Crystal record: AgNiZr2F11 (C2/m)

The starting structure is that of AgPdZr2F11 (C2/m), with Pd replaced by Ni.

Method
VASP relaxed the atoms and the lattice in PBE+U, with PBE PAW potentials (F, Ni_pv, Zr_sv, Ag), a 520 eV cutoff, Gaussian smearing of 0.05 eV, U = 6.2 eV on Ni d and 4×4×3 k-points along the computed cell's own vectors. r2SCAN was run once at that geometry, with no U, from the same starting spins. The spins are collinear and spin–orbit coupling is left out, so no moment has an orbital part. An atom's moment is the part within a sphere round it, so the atoms' moments needn't add up to the cell's. In a test, such moments on V to Ni lay typically 0.2 to 0.4 μB from measured ordered moments.

Computing times, on virtual CPUs of a shared server
Method | k-points | Work | Runs | Total CPU time
PBE+U (VASP) | 4×4×3 | 1 cell of 15 atoms, relaxed | 2 | 36 min
r2SCAN (VASP) | 4×4×3 | 1 cell of 15 atoms, fixed geometry | 1 | 96 min
A total includes any relaxation, mostly from another method's geometry, and further runs for band edges, spin states, other properties or references, whose cells and meshes can differ.

The PBE+U formation energy is against the pure elements, each relaxed by the same method but with no U on Ni. It includes the fitted corrections of Wang et al. (2021) that the Materials Project uses: −0.462 eV for each F and −2.541 eV for each Ni. In a test on known compounds, such values lay typically 0.05 eV per atom from measured enthalpies, and over 0.18 in one case of ten. It doesn't show whether the crystal is stable against other compounds.

Structure
The crystal is monoclinic (C2/m). Its 15-atom cell in fractional coordinates:
a, b, c = 5.795, 5.795, 7.842 Å; α, β, γ = 110.42°, 110.42°, 73.01°
F 0.8152 0.2337 0.3223
F 0.7663 0.1848 0.6777
F 0.1848 0.7663 0.6777
F 0.2337 0.8152 0.3223
F 0.5 0.5 0.5
F 0.3339 0.6661 0
F 0.6661 0.3339 0
F 0.2409 0.2409 0.6512
F 0.7591 0.7591 0.3488
F 0.283 0.283 0.1171
F 0.717 0.717 0.8829
Ni 0 0 0.5
Zr 0.4838 0.4838 0.7562
Zr 0.5162 0.5162 0.2438
Ag 0 0 0

Spin moments in μB, in the same order of atoms:
PBE+U: 0.02 0.02 0.02 0.02 0.00 0.00 0.00 0.02 0.02 0.00 0.00 1.86 0.01 0.01 0.00
r2SCAN: 0.03 0.03 0.03 0.03 0.00 0.00 0.00 0.03 0.03 0.00 0.00 1.80 0.01 0.01 0.00

Results
Net spin moment of the 15-atom cell: PBE+U gives 2.00 μB, r2SCAN gives 2.00 μB
Formation energy: PBE+U gives −3.378 eV/atom
Volume: PBE+U gives 15.13 Å³ per atom

In PBE+U the state given has parallel spins, and a gap at the computed k-points. Its spins started with sizes of 3 μB on Ni. The crystal was relaxed from a start with parallel spins. No other order was tried, so the true one is left open. The relaxation kept the symmetry of the atoms and their starting spins. Any distortions of under 0.02 Å were then averaged out.